Relaxed structures: MgAu

In MgAu, every Au atom was replaced by Pd or Ag. Each began in the structure of MgAu, and the atoms and the lattice relaxed within its symmetry.

MgAu (Pm-3m), relaxed in r2SCAN+D4 (VASP):
{"group": "Pm-3m", "cell": {"a": 3.254}, "sites": [["Au", "1a", 0, 0, 0], ["Mg", "1b", 0.5, 0.5, 0.5]]}

MgAu (Pm-3m), relaxed in BLYP (SIESTA):
{"group": "Pm-3m", "cell": {"a": 3.34}, "sites": [["Au", "1a", 0, 0, 0], ["Mg", "1b", 0.5, 0.5, 0.5]]}

MgPd (Pm-3m), relaxed in BLYP (SIESTA):
{"group": "Pm-3m", "cell": {"a": 3.231}, "sites": [["Mg", "1b", 0.5, 0.5, 0.5], ["Pd", "1a", 0, 0, 0]]}

MgAg (Pm-3m), relaxed in r2SCAN+D4 (VASP):
{"group": "Pm-3m", "cell": {"a": 3.287}, "sites": [["Ag", "1a", 0, 0, 0], ["Mg", "1b", 0.5, 0.5, 0.5]]}

MgAg (Pm-3m), relaxed in BLYP (SIESTA):
{"group": "Pm-3m", "cell": {"a": 3.361}, "sites": [["Ag", "1a", 0, 0, 0], ["Mg", "1b", 0.5, 0.5, 0.5]]}

MgPd (Pm-3m), held on the lattice of MgAu, relaxed in PBEsol (VASP):
{"group": "Pm-3m", "cell": {"a": 3.256}, "sites": [["Mg", "1b", 0.5, 0.5, 0.5], ["Pd", "1a", 0, 0, 0]]}

MgPd (Pm-3m), held on the lattice of MgAu, relaxed in BLYP (SIESTA):
{"group": "Pm-3m", "cell": {"a": 3.34}, "sites": [["Mg", "1b", 0.5, 0.5, 0.5], ["Pd", "1a", 0, 0, 0]]}
